Relaxed structures: TlCuHfS3

In TlCuHfS3, one Hf atom in 6 was replaced by Zr, Ta or Bi. All runs used one cell of 36 atoms, in which the atoms and the lattice relaxed.

TlCuHfS3 (Cmcm), relaxed in r2SCAN:
{"group": "Cmcm", "cell": {"a": 3.704, "b": 14.246, "c": 9.76}, "sites": [["Cu", "4c", 0, 0.4601, 0.25], ["Hf", "4a", 0, 0, 0], ["S", "4c", 0, 0.0591, 0.25], ["S", "8f", 0, 0.3795, 0.0486], ["Tl", "4c", 0, 0.2577, 0.75]]}

TlCuHfS3 (Cmcm), relaxed in PBEsol:
{"group": "Cmcm", "cell": {"a": 3.649, "b": 13.969, "c": 9.615}, "sites": [["Cu", "4c", 0, 0.4617, 0.25], ["Hf", "4a", 0, 0, 0], ["S", "4c", 0, 0.0626, 0.25], ["S", "8f", 0, 0.3765, 0.0491], ["Tl", "4c", 0, 0.2546, 0.75]]}

Zr substituting for Hf in TlCuHfS3 (Cmcm), 1 in 6, relaxed in r2SCAN:
{"group": "C2/m", "cell": {"a": 14.244, "b": 11.127, "c": 9.768, "beta": 90.02}, "sites": [["Cu", "4i", 0.0396, 0.5, 0.2501], ["Cu", "8j", 0.0394, 0.1656, 0.2492], ["Hf", "2c", 0, 0, 0.5], ["Hf", "4g", 0, 0.3336, 0], ["Hf", "4h", 0, 0.3333, 0.5], ["S", "4i", 0.0597, 0, 0.7485], ["S", "4i", 0.1204, 0.5, 0.4514], ["S", "4i", 0.1204, 0.5, 0.049], ["S", "8j", 0.0591, 0.3332, 0.75], ["S", "8j", 0.1202, 0.1668, 0.4507], ["S", "8j", 0.1212, 0.1686, 0.0495], ["Tl", "4i", 0.2418, 0.5, 0.75], ["Tl", "8j", 0.2427, 0.1667, 0.7502], ["Zr", "2a", 0, 0, 0]]}

Zr substituting for Hf in TlCuHfS3 (Cmcm), 1 in 6, relaxed in PBEsol:
{"group": "C2/m", "cell": {"a": 13.966, "b": 10.959, "c": 9.621, "beta": 90.01}, "sites": [["Cu", "4i", 0.0381, 0.5, 0.7499], ["Cu", "8j", 0.0379, 0.1658, 0.7506], ["Hf", "2c", 0, 0, 0.5], ["Hf", "4g", 0, 0.3335, 0], ["Hf", "4h", 0, 0.3334, 0.5], ["S", "4i", 0.0632, 0, 0.2513], ["S", "4i", 0.1234, 0.5, 0.5492], ["S", "4i", 0.1235, 0.5, 0.9506], ["S", "8j", 0.0627, 0.3333, 0.25], ["S", "8j", 0.1233, 0.1668, 0.5499], ["S", "8j", 0.1242, 0.1684, 0.9501], ["Tl", "4i", 0.2452, 0.5, 0.2496], ["Tl", "8j", 0.2457, 0.1666, 0.2496], ["Zr", "2a", 0, 0, 0]]}

Ta substituting for Hf in TlCuHfS3 (Cmcm), 1 in 6, relaxed in r2SCAN:
{"group": "C2/m", "cell": {"a": 14.308, "b": 11.013, "c": 9.72, "beta": 90.18}, "sites": [["Cu", "4i", 0.0394, 0.5, 0.2508], ["Cu", "8j", 0.0402, 0.1634, 0.248], ["Hf", "2c", 0, 0, 0.5], ["Hf", "4g", 0, 0.3304, 0], ["Hf", "4h", 0, 0.3335, 0.5], ["S", "4i", 0.0601, 0, 0.755], ["S", "4i", 0.1199, 0.5, 0.0497], ["S", "4i", 0.1207, 0.5, 0.4522], ["S", "8j", 0.0591, 0.3318, 0.7501], ["S", "8j", 0.1198, 0.1614, 0.0476], ["S", "8j", 0.1203, 0.1658, 0.4509], ["Ta", "2a", 0, 0, 0], ["Tl", "4i", 0.2401, 0.5, 0.7537], ["Tl", "8j", 0.2442, 0.167, 0.7511]]}

Ta substituting for Hf in TlCuHfS3 (Cmcm), 1 in 6, relaxed in PBEsol:
{"group": "C2/m", "cell": {"a": 14.041, "b": 10.838, "c": 9.573, "beta": 90.19}, "sites": [["Cu", "4i", 0.0378, 0.5, 0.2505], ["Cu", "8j", 0.0384, 0.1634, 0.248], ["Hf", "2c", 0, 0, 0.5], ["Hf", "4g", 0, 0.3306, 0], ["Hf", "4h", 0, 0.3333, 0.5], ["S", "4i", 0.0643, 0, 0.7548], ["S", "4i", 0.1229, 0.5, 0.0499], ["S", "4i", 0.1238, 0.5, 0.4514], ["S", "8j", 0.0629, 0.3318, 0.7503], ["S", "8j", 0.1227, 0.1609, 0.0482], ["S", "8j", 0.1234, 0.1657, 0.4501], ["Ta", "2a", 0, 0, 0], ["Tl", "4i", 0.2428, 0.5, 0.7517], ["Tl", "8j", 0.2474, 0.167, 0.7502]]}

Bi substituting for Hf in TlCuHfS3 (Cmcm), 1 in 6, relaxed in r2SCAN:
{"group": "C2/m", "cell": {"a": 14.243, "b": 11.234, "c": 9.907, "beta": 90.43}, "sites": [["Bi", "2a", 0, 0, 0], ["Cu", "4i", 0.0381, 0.5, 0.7502], ["Cu", "8j", 0.0366, 0.1723, 0.7458], ["Hf", "2c", 0, 0, 0.5], ["Hf", "4g", 0, 0.3349, 0], ["Hf", "4h", 0, 0.3335, 0.5], ["S", "4i", 0.0609, 0, 0.2634], ["S", "4i", 0.1191, 0.5, 0.5516], ["S", "4i", 0.1196, 0.5, 0.9505], ["S", "8j", 0.0603, 0.3358, 0.2515], ["S", "8j", 0.1195, 0.1684, 0.55], ["S", "8j", 0.1248, 0.1829, 0.9429], ["Tl", "4i", 0.2468, 0.5, 0.2463], ["Tl", "8j", 0.2428, 0.1657, 0.2461]]}

Bi substituting for Hf in TlCuHfS3 (Cmcm), 1 in 6, relaxed in PBEsol:
{"group": "C2/m", "cell": {"a": 13.944, "b": 11.074, "c": 9.762, "beta": 90.58}, "sites": [["Bi", "2a", 0, 0, 0], ["Cu", "4i", 0.0373, 0.5, 0.7505], ["Cu", "8j", 0.0355, 0.1719, 0.745], ["Hf", "2c", 0, 0, 0.5], ["Hf", "4g", 0, 0.3355, 0], ["Hf", "4h", 0, 0.3337, 0.5], ["S", "4i", 0.0645, 0, 0.2636], ["S", "4i", 0.1222, 0.5, 0.5525], ["S", "4i", 0.1231, 0.5, 0.9506], ["S", "8j", 0.0635, 0.3358, 0.2517], ["S", "8j", 0.1227, 0.1684, 0.5503], ["S", "8j", 0.1279, 0.1829, 0.942], ["Tl", "4i", 0.2499, 0.5, 0.2459], ["Tl", "8j", 0.2449, 0.1657, 0.2468]]}
